Orthorhombic PNbO4 from first principles

This crystal was built from AsNbO4 (Pna21) by replacing As by P.

Method
The geometry is from PBEsol (VASP, 520 eV cutoff) under symmetry constraints. Single-point runs followed with the hybrid HSE06@PBE (GPAW). Values from the machine-learned potential SevenNet-0 follow a separate relaxation.

Computing times, on virtual CPUs of a shared server
Method | k-points | One run
PBEsol (VASP) | 4×4×2 | not given
HSE06@PBE (GPAW) | 2×3×1 | 2.1 min on 6 CPUs
SevenNet-0 | n/a | 1.3 s on 1 CPU
One run is the wall time to compute the 24-atom cell from scratch, at fixed geometry with those k-points, plus any analysis of its bands, orbitals and charges, which differs between methods.

The formation energy's elemental references include orthorhombic P.

Properties
Method | Band gap (eV) | Formation energy (eV/atom) | Volume per atom (Å³) | Harmonic-mean electron mass (m_e)
PBEsol | 2.23 | −2.210 | 13.00 | 0.866
HSE06@PBE | 3.70 | n/a | n/a | n/a
SevenNet-0 | n/a | −2.085 | 13.74 | n/a

In PBEsol the gap is nearly direct; the conduction edge is mainly Nb d.

Stability
At 0 K, SevenNet-0 finds it unstable against strain.

Structure
{"space_group": "Pna21 (No. 33)", "abc_angstrom": [5.396, 4.932, 11.723], "angles": [90, 90, 90], "sites": [["O", "4a", 0.0842, 0.2931, 0.4419], ["O", "4a", 0.3621, 0.2766, 0.0371], ["O", "4a", 0.1387, 0.1793, 0.8311], ["O", "4a", 0.1518, 0.8283, 0.1576], ["P", "4a", 0.104, 0.612, 0.2557], ["Nb", "4a", 0.1129, 0.9813, 0.0046]]}

Nb has 6 O at 1.84 to 2.26 Å; P has 3 O at 1.59 to 1.89 Å.